Monoclinic InAl5P2Bi4 from first principles

InAl5P2Bi4 was built from InAl5P2Sb4 (Cm; itself made from AlSb by substitution) by replacing Sb by Bi.

Method
VASP relaxed the cell in r2SCAN, with PBE PAW potentials (Al, P, In_d, Bi_d), a 450 eV cutoff, Gaussian smearing of 0.02 eV. A copy was also relaxed with PBEsol (VASP) and the machine-learned potential PET-MAD-S 1.6.

Computing times, on virtual CPUs of a shared Intel Xeon server
Method | k-points | One run
r2SCAN (VASP) | 6×3×6 | not given
r2SCAN (GPAW) | 6×3×6 | 23 min on 8 CPUs
PBEsol (VASP) | 6×3×6 | not given
mBJ (VASP) | 6×3×6 | not given
HSE06 (VASP) | 3×2×3 | not given
HSEsol (VASP) | 3×2×3 | not given
PET-MAD-S 1.6 | n/a | under 1 s on 1 CPU
One run is the wall time to compute the 12-atom cell from scratch, at fixed geometry with those k-points, plus any analysis of its bands, orbitals and charges, which differs between methods.

The formation energy's elemental references include orthorhombic P.

Structure
The crystal is monoclinic (Cm). Its primitive cell in POSCAR format:
InAl5P2Bi4
1.0
0 4.3159 0
-2.0206 0 8.4545
9.4406 -2.158 -0.0372
Al P In Bi
5 2 1 4
Direct
0.0095 0.979 0.019
0.6505 0.8253 0.3009
0.6641 0.3285 0.3281
0.9946 0.5138 0.9892
0.3449 0.1967 0.6897
0.0789 0.7811 0.1579
0.4244 0.4627 0.8489
0.3386 0.6547 0.6772
0.4246 0.9687 0.8492
0.7404 0.6248 0.4808
0.0776 0.2911 0.1553
0.7519 0.1235 0.5039

Stability
At 0 K, PET-MAD-S 1.6 finds no imaginary vibration in a supercell of 24 atoms.

Properties
Method | Formation energy (eV/atom) | Volume per atom (Å³) | Bulk modulus (GPa)
r2SCAN | −0.125 | 28.68 | n/a
PBEsol | −0.006 | 28.48 | n/a
PET-MAD-S 1.6 | −0.124 | 28.82 | 51

It has no band gap in r2SCAN. r2SCAN-L in the program VASP has no result, as it failed a test of convergence.